YScRh4 (F-43m)

YScRh4 was derived from YScCo4 (F-43m; itself made from ScIr2 by substitution) by replacing Co by Rh.

Method
We optimised the atoms and lattice with plane-wave PBEsol, keeping the symmetry. For comparison we relaxed it with the machine-learned potential SevenNet-0 and r2SCAN.

Computing times, on virtual CPUs of a shared Intel Xeon (Granite Rapids) server
Method | k-points | One run
PBEsol | 10×10×10 | 65 s on 1 CPU
r2SCAN | 10×10×10 | 38 s on 1 CPU
SevenNet-0 | n/a | under 1 s on 1 CPU
One run is the wall time to compute the 6-atom cell from scratch, at fixed geometry with those k-points, plus any analysis of its bands, orbitals and charges, which differs between methods.

The density of states is a broadened average over interpolated bands, and can be 20% or more from the value at the Fermi level itself.

Structure
data_YScRh4
_symmetry_space_group_name_H-M 'F-43m'
_symmetry_Int_Tables_number 216
_cell_length_a 7.352
_cell_length_b 7.352
_cell_length_c 7.352
_cell_angle_alpha 90
_cell_angle_beta 90
_cell_angle_gamma 90
loop_
_atom_site_label
_atom_site_fract_x
_atom_site_fract_y
_atom_site_fract_z
Sc1 0.25 0.25 0.75
Rh1 0.1247 0.1247 0.3753
Y1 0 0 0

Properties
Method | Formation energy (eV/atom) | Volume per atom (Å³) | Bulk modulus (GPa) | Density of states at E_F (states/eV per atom)
PBEsol | −0.699 | 16.56 | n/a | 0.57
SevenNet-0 | −0.756 | 17.40 | 170 | n/a
r2SCAN | −0.759 | 16.89 | n/a | 0.55

It has no band gap in PBEsol, and the states at the Fermi level are mainly Rh d.

Stability
At 0 K, SevenNet-0 finds no imaginary vibration in a supercell of 48 atoms.